Relaxed structures: CoNiAl2

Films of CoNiAl2 with (100) faces were cut to different thicknesses. Each has the bulk's composition, and bare surfaces. The in-plane lattice was held at the bulk's, and all atoms relaxed.

The (100) surface of CoNiAl2 (P21), 4.6 Å film, relaxed in r2SCAN (VASP):
8
Lattice="4.5563 0 0 0 4.5691 0 0 0 16.2788" pbc="T T F"
Al 0.707 0.563 6.654
Ni 1.607 2.843 6.76
Al 3.853 2.77 7.3
Co 2.946 0.515 7.462
Co 0.668 4.086 8.817
Al 1.575 1.831 8.979
Ni 3.885 1.758 9.518
Al 2.985 4.038 9.625

The (100) surface of CoNiAl2 (P21), 9.1 Å film, relaxed in r2SCAN (VASP):
16
Lattice="4.5563 0 0 0 4.5691 0 0 0 20.8422" pbc="T T F"
Al 0.736 0.566 6.648
Ni 1.622 2.868 6.727
Al 3.858 2.749 7.343
Co 2.991 0.509 7.494
Co 0.613 4.092 8.843
Al 1.566 1.847 8.867
Al 2.946 4.178 9.689
Ni 3.894 1.851 9.761
Ni 1.616 2.766 11.081
Al 0.668 0.439 11.153
Co 2.891 0.525 11.999
Al 3.844 2.77 11.975
Co 0.713 4.108 13.349
Al 1.58 1.868 13.499
Ni 3.9 1.748 14.116
Al 3.014 4.051 14.194

The (100) surface of CoNiAl2 (P21), 13.7 Å film, relaxed in r2SCAN (VASP):
24
Lattice="4.5563 0 0 0 4.5691 0 0 0 25.4056" pbc="T T F"
Al 0.747 0.552 6.645
Ni 1.636 2.853 6.716
Al 3.873 2.74 7.346
Co 3.003 0.498 7.498
Co 0.629 4.087 8.843
Al 1.578 1.842 8.86
Al 2.961 4.174 9.698
Ni 3.907 1.848 9.76
Al 0.676 0.43 11.149
Ni 1.599 2.763 11.066
Co 2.914 0.536 12.025
Al 3.815 2.763 12
Al 1.537 1.87 13.405
Co 0.636 4.097 13.38
Ni 3.878 1.87 14.339
Al 2.954 4.203 14.257
Ni 1.629 2.785 15.646
Al 0.683 0.459 15.708
Al 3.857 2.791 16.546
Co 2.907 0.546 16.562
Co 0.724 4.134 17.908
Al 1.595 1.893 18.059
Ni 3.914 1.78 18.69
Al 3.025 4.081 18.76
